Relaxed structures: NbWSSe3

One point defect at a time was put into NbWSSe3: W-on-S antisite; W-on-Nb antisite (next to 6 Se); W vacancy (next to 2 S and 4 Se). The perfect cell has 24 atoms. Its lattice was held, and the atoms relaxed.

NbWSSe3 (Pmm2), relaxed in rVV10:
{"group": "Pmm2", "cell": {"a": 3.401, "b": 12.853, "c": 5.885}, "sites": [["Nb", "1b", 0, 0.5, 0.3235], ["Nb", "1c", 0.5, 0, 0.18], ["S", "2g", 0, 0.1229, 0.3354], ["Se", "2g", 0, 0.3708, 0.6714], ["Se", "2h", 0.5, 0.1289, 0.8276], ["Se", "2h", 0.5, 0.3642, 0.1656], ["W", "1a", 0, 0, 0.6503], ["W", "1d", 0.5, 0.5, 0.8464]]}

A neutral W-on-S antisite in NbWSSe3 (Pmm2), 24-atom cell, relaxed in r2SCAN+rVV10 (doubtful: the cells may differ in a second way, such as a distortion that only some of them made, so their differences needn't come from the stated change):
24
Lattice="-3.3574 0 -5.8094 3.3574 0 -5.8094 0 -12.7949 0" pbc="T T T"
S 0 -1.455 -10.434
Nb 0 -6.558 -9.058
W 0 -9.944 -9.011
W 0 -12.703 -8.641
Se -1.698 -11.09 -7.572
Se 1.698 -11.09 -7.572
Se -1.669 -1.544 -7.545
Se 1.669 -1.544 -7.545
Se 0 -8.196 -7.061
Se 0 -4.941 -7.054
W -1.743 -6.582 -6.116
W 1.743 -6.582 -6.116
Nb -1.71 -12.677 -5.516
Nb 1.71 -12.677 -5.516
S 0 -1.459 -4.669
S 0 -11.165 -4.619
Se -1.682 -8.321 -4.214
Se 1.682 -8.321 -4.214
Se -1.675 -4.89 -4.215
Se 1.675 -4.89 -4.215
Nb 0 -6.609 -3.207
W 0 -12.73 -2.789
Se 0 -8.259 -1.254
Se 0 -4.901 -1.272

A neutral W-on-S antisite in NbWSSe3 (Pmm2), 24-atom cell, relaxed in rVV10 (doubtful: the cells may differ in a second way, such as a distortion that only some of them made, so their differences needn't come from the stated change):
24
Lattice="-3.4013 0 -5.885 3.4013 0 -5.885 0 -12.8528 0" pbc="T T T"
S 0 -1.498 -10.533
W 0 -10.032 -9.161
Nb 0 -6.566 -9.211
W 0 -12.793 -8.716
Se -1.73 -11.144 -7.639
Se 1.73 -11.144 -7.639
Se -1.694 -1.604 -7.597
Se 1.694 -1.604 -7.597
Se 0 -8.228 -7.177
Se 0 -4.911 -7.186
W -1.763 -6.579 -6.229
W 1.763 -6.579 -6.229
Nb -1.731 -12.754 -5.545
Nb 1.731 -12.754 -5.545
S 0 -1.507 -4.698
S 0 -11.227 -4.645
Se -1.702 -8.359 -4.301
Se 1.702 -8.359 -4.301
Se -1.698 -4.859 -4.297
Se 1.698 -4.859 -4.297
Nb 0 -6.606 -3.275
W 0 -12.824 -2.798
Se 0 -8.29 -1.304
Se 0 -4.862 -1.322

A neutral W-on-Nb antisite (next to 6 Se) in NbWSSe3 (Pmm2), 24-atom cell, relaxed in r2SCAN+rVV10:
{"group": "Amm2", "cell": {"a": 12.795, "b": 6.715, "c": 11.619}, "sites": [["Nb", "2b", 0.5, 0, 0.334], ["Nb", "4d", 0, 0.25, 0.4086], ["S", "4c", 0.122, 0, 0.3309], ["S", "4c", 0.122, 0, 0.8309], ["Se", "4c", 0.3702, 0, 0.1648], ["Se", "4c", 0.3728, 0, 0.6671], ["Se", "8f", 0.1269, 0.25, 0.5852], ["Se", "8f", 0.3699, 0.2465, 0.9181], ["W", "2a", 0, 0, 0.1738], ["W", "2a", 0, 0, 0.6738], ["W", "2b", 0.5, 0, 0.8353], ["W", "4e", 0.5, 0.248, 0.0828]]}

A neutral W-on-Nb antisite (next to 6 Se) in NbWSSe3 (Pmm2), 24-atom cell, relaxed in rVV10:
{"group": "Amm2", "cell": {"a": 12.853, "b": 6.803, "c": 11.77}, "sites": [["Nb", "2b", 0.5, 0, 0.3338], ["Nb", "4d", 0, 0.2499, 0.4089], ["S", "4c", 0.123, 0, 0.3314], ["S", "4c", 0.123, 0, 0.8314], ["Se", "4c", 0.3682, 0, 0.1648], ["Se", "4c", 0.3708, 0, 0.6669], ["Se", "8f", 0.1288, 0.25, 0.5851], ["Se", "8f", 0.3677, 0.2469, 0.9177], ["W", "2a", 0, 0, 0.174], ["W", "2a", 0, 0, 0.674], ["W", "2b", 0.5, 0, 0.8353], ["W", "4e", 0.5, 0.2477, 0.0824]]}

A neutral W vacancy (next to 2 S and 4 Se) in NbWSSe3 (Pmm2), 24-atom cell, relaxed in r2SCAN+rVV10:
{"group": "Amm2", "cell": {"a": 12.795, "b": 6.715, "c": 11.619}, "sites": [["Nb", "2b", 0.5, 0, 0.3432], ["Nb", "2b", 0.5, 0, 0.8431], ["Nb", "4d", 0, 0.2343, 0.9076], ["S", "4c", 0.1177, 0, 0.3214], ["S", "4c", 0.1285, 0, 0.8402], ["Se", "4c", 0.3727, 0, 0.1689], ["Se", "4c", 0.3729, 0, 0.6691], ["Se", "8f", 0.127, 0.2496, 0.0791], ["Se", "8f", 0.3662, 0.2496, 0.4224], ["W", "2a", 0, 0, 0.1551], ["W", "4e", 0.5, 0.2498, 0.0818]]}

A neutral W vacancy (next to 2 S and 4 Se) in NbWSSe3 (Pmm2), 24-atom cell, relaxed in rVV10:
{"group": "Amm2", "cell": {"a": 12.853, "b": 6.803, "c": 11.77}, "sites": [["Nb", "2b", 0.5, 0, 0.3438], ["Nb", "2b", 0.5, 0, 0.8438], ["Nb", "4d", 0, 0.2347, 0.9061], ["S", "4c", 0.1188, 0, 0.3211], ["S", "4c", 0.1292, 0, 0.8389], ["Se", "4c", 0.3707, 0, 0.1698], ["Se", "4c", 0.3709, 0, 0.6701], ["Se", "8f", 0.1282, 0.2488, 0.5785], ["Se", "8f", 0.3642, 0.2495, 0.4229], ["W", "2a", 0, 0, 0.1554], ["W", "4e", 0.5, 0.2498, 0.0825]]}
